Relaxed structures: Mg3CdZn2O6

Biaxial strain was applied to Mg3CdZn2O6 in the (001) plane. Positive strain is tensile. Indices refer to the conventional cell of the ordered crystal (Cm). The atoms and the rest of the lattice relaxed, so that the only stress is the imposed one.

Mg3CdZn2O6 (Cm), -1.2% biaxial strain in the (001) plane, relaxed in PBEsol (Quantum ESPRESSO):
{"group": "Cm", "cell": {"a": 17.07, "b": 3.268, "c": 5.32, "beta": 90.27}, "sites": [["Cd", "2a", 0.2801, 0.5, 0.5057], ["Mg", "2a", 0.1049, 0, 0.4983], ["Mg", "2a", 0.2192, 0, 0.0031], ["Mg", "2a", 0.3928, 0.5, 0.9986], ["O", "2a", 0.0554, 0.5, 0.3714], ["O", "2a", 0.1097, 0, 0.8721], ["O", "2a", 0.2101, 0, 0.3675], ["O", "2a", 0.2793, 0.5, 0.9184], ["O", "2a", 0.3995, 0.5, 0.3698], ["O", "2a", 0.445, 0, 0.8747], ["Zn", "2a", 0.0554, 0.5, 0.999], ["Zn", "2a", 0.4487, 0, 0.5032]]}

Mg3CdZn2O6 (Cm), +1.2% biaxial strain in the (001) plane, relaxed in PBEsol (Quantum ESPRESSO):
{"group": "Cm", "cell": {"a": 17.484, "b": 3.348, "c": 5.172, "beta": 90.22}, "sites": [["Cd", "2a", 0.2803, 0.5, 0.492], ["Mg", "2a", 0.1047, 0, 0.4939], ["Mg", "2a", 0.2192, 0, 0.9965], ["Mg", "2a", 0.3927, 0.5, 0.9929], ["O", "2a", 0.0555, 0.5, 0.3787], ["O", "2a", 0.1092, 0, 0.8798], ["O", "2a", 0.21, 0, 0.3751], ["O", "2a", 0.2793, 0.5, 0.9226], ["O", "2a", 0.3999, 0.5, 0.3772], ["O", "2a", 0.4451, 0, 0.8817], ["Zn", "2a", 0.0549, 0.5, 0.9939], ["Zn", "2a", 0.4492, 0, 0.4976]]}

Mg3CdZn2O6 (Cm), +2.4% biaxial strain in the (001) plane, relaxed in PBEsol (Quantum ESPRESSO):
{"group": "Cm", "cell": {"a": 17.692, "b": 3.387, "c": 5.081, "beta": 90.2}, "sites": [["Cd", "2a", 0.2196, 0, 0.5159], ["Mg", "2a", 0.1073, 0, 0.0108], ["Mg", "2a", 0.2808, 0.5, 0.0076], ["Mg", "2a", 0.3954, 0.5, 0.5092], ["O", "2a", 0.0549, 0.5, 0.1141], ["O", "2a", 0.0999, 0, 0.6182], ["O", "2a", 0.2206, 0, 0.0743], ["O", "2a", 0.2899, 0.5, 0.62], ["O", "2a", 0.3911, 0.5, 0.1157], ["O", "2a", 0.4445, 0, 0.617], ["Zn", "2a", 0.0506, 0.5, 0.506], ["Zn", "2a", 0.4453, 0, 0.0094]]}

Mg3CdZn2O6 (Cm), +2.4% biaxial strain in the (001) plane, other dimensions held, relaxed in PBEsol (Quantum ESPRESSO):
{"group": "Cm", "cell": {"a": 17.692, "b": 3.387, "c": 5.25, "beta": 90.25}, "sites": [["Cd", "2a", 0.22, 0, 0.507], ["Mg", "2a", 0.1072, 0, 0.0061], ["Mg", "2a", 0.2807, 0.5, 0.0019], ["Mg", "2a", 0.395, 0.5, 0.5058], ["O", "2a", 0.0547, 0.5, 0.1197], ["O", "2a", 0.1004, 0, 0.6228], ["O", "2a", 0.2207, 0, 0.0793], ["O", "2a", 0.2897, 0.5, 0.6255], ["O", "2a", 0.3909, 0.5, 0.1206], ["O", "2a", 0.4447, 0, 0.6221], ["Zn", "2a", 0.0508, 0.5, 0.5021], ["Zn", "2a", 0.4452, 0, 0.0052]]}
